Computed properties of Cd4ZnSe4S (Cm)

Cd4ZnSe4S was modelled from Cd4ZnS5 (Cm; itself made from CdS by substitution) by replacing 80% of the S by Se in an ordered pattern.

Method
Structure relaxed by PBEsol in the program GPAW. Also run on that structure: the hybrid HSE06@PBE (GPAW). Relaxed separately: the machine-learned potential PET-OMAD-S.

Computing times, on virtual CPUs of a shared server
Method | k-points | One run
PBEsol (GPAW) | 6×6×6 | 5.8 min on 8 CPUs
MS2 (VASP) | 6×6×6 | not given
HSE06@PBE (GPAW) | 4×4×4 | 20 min on 8 CPUs
PET-OMAD-S | n/a | under 1 s on 1 CPU
One run is the wall time to compute the 10-atom cell from scratch, at fixed geometry with those k-points, plus any analysis of its bands, orbitals and charges, which differs between methods.

The formation energy's elemental references include the S8 molecule.

Properties
Band gap (eV): PBEsol gives 0.60, HSE06@PBE gives 1.55
Formation energy (eV/atom): PBEsol gives −0.591, PET-OMAD-S gives −0.592
Volume per atom (Å³): PBEsol gives 26.02, PET-OMAD-S gives 26.11
Bulk modulus (GPa): PET-OMAD-S gives 54
Harmonic-mean electron mass (m_e): PBEsol gives 0.067
Harmonic-mean hole mass (m_e): PBEsol gives 0.18

In PBEsol the gap is direct; the valence edge is mainly Se p; the conduction edge is mainly Cd s and Se s. Local-orbital PW91 in the program SIESTA disagrees on the volume per atom, giving 28.00 Å³.

Stability
At 0 K, PET-OMAD-S finds no imaginary vibration in a supercell of 80 atoms. Its PBEsol energy of mixing from Cd4ZnS5 and Cd4ZnSe5 in the Cm structure is +6 meV/atom.

Structure
Monoclinic, Cm (No. 8), with a = 13.928 Å, b = 4.170 Å, c = 10.297 Å, β = 119.5°
Se 2a (0.8050, 0, 0.4485), 2a (0.3844, 0, 0.8412), 2a (0.0039, 0, 0.2591), 2a (0.1913, 0, 0.0262)
S 2a (0.6128, 0, 0.6705)
Zn 2a (0.1932, 0, 0.7900)
Cd 2a (0.9933, 0, 0.9983), 2a (0.6077, 0, 0.4217), 2a (0.7957, 0, 0.1881), 2a (0.4128, 0, 0.6064)